Relaxed structures: RuIr

Biaxial strain was applied to RuIr in the (0001) plane. Positive strain is tensile. The atoms and the rest of the lattice relaxed, so that the only stress is the imposed one.

RuIr (P-6m2), -1.2% biaxial strain in the (0001) plane, relaxed in PBE (VASP):
{"group": "P-6m2", "cell": {"a": 2.703, "c": 4.398}, "sites": [["Ir", "1d", "1/3", "2/3", 0.5], ["Ru", "1a", 0, 0, 0]]}

RuIr (P-6m2), -2.4% biaxial strain in the (0001) plane, relaxed in PBE (VASP):
{"group": "P-6m2", "cell": {"a": 2.67, "c": 4.431}, "sites": [["Ir", "1d", "1/3", "2/3", 0.5], ["Ru", "1a", 0, 0, 0]]}

RuIr (P-6m2), -3.6% biaxial strain in the (0001) plane, relaxed in PBE (VASP):
{"group": "P-6m2", "cell": {"a": 2.637, "c": 4.461}, "sites": [["Ir", "1d", "1/3", "2/3", 0.5], ["Ru", "1a", 0, 0, 0]]}

RuIr (P-6m2), -3.6% biaxial strain in the (0001) plane, other dimensions held, relaxed in PBE (VASP):
{"group": "P-6m2", "cell": {"a": 2.637, "c": 4.364}, "sites": [["Ir", "1d", "1/3", "2/3", 0.5], ["Ru", "1a", 0, 0, 0]]}
